Computed properties of Nb2WMoS8 (P-6m2)

The starting structure is that of WS2 (P6_3/mmc), with 1/2 of the W replaced by Nb and 1/4 of the W replaced by Mo in one ordered arrangement.

Method
The geometry is from rev-vdW-DF2 (VASP, 450 eV cutoff) under symmetry constraints.

Computing times, on virtual CPUs of a shared server
Method | k-points | One run
rev-vdW-DF2 (VASP) | 11×11×1 | 2.3 min on 6 CPUs
r2SCAN+rVV10 (VASP) | 11×11×1 | 21 min on 4 CPUs
One run is the wall time to compute the 12-atom cell from scratch, at fixed geometry with those k-points, plus any analysis of its bands, orbitals and charges, which differs between methods.

The density of states is a broadened average over interpolated bands, and can be 20% or more from the value at the Fermi level itself. The orbitals' densities at the program's own Fermi level add up to more than the rev-vdW-DF2 density of states. Two such values in three are over 10% too low, and some by half. The formation energy's elemental references include the S8 molecule. The k-mesh alone can make changes of about 3% in the density of states, so its trend here is hardly resolved.

Properties
Property | rev-vdW-DF2
Formation energy (eV/atom) | −1.094
Volume per atom (Å³) | 18.55
Density of states within 0.4 eV of E_F (states/eV per atom) | 0.36

It has no band gap in rev-vdW-DF2, and the states at the Fermi level are mainly Nb d and S p. The tight-binding model GFN1-xTB disagrees on the volume per atom, giving 16.87 Å³.

Structure
{"space_group": "P-6m2 (No. 187)", "abc_angstrom": [3.244, 3.244, 24.418], "angles": [90, 90, 120], "sites": [["S", "2i", 0.6667, 0.3333, 0.1843], ["S", "2g", 0, 0, 0.0631], ["S", "2i", 0.6667, 0.3333, 0.3149], ["S", "2g", 0, 0, 0.4366], ["Nb", "2g", 0, 0, 0.2496], ["Mo", "1e", 0.6667, 0.3333, 0], ["W", "1f", 0.6667, 0.3333, 0.5]]}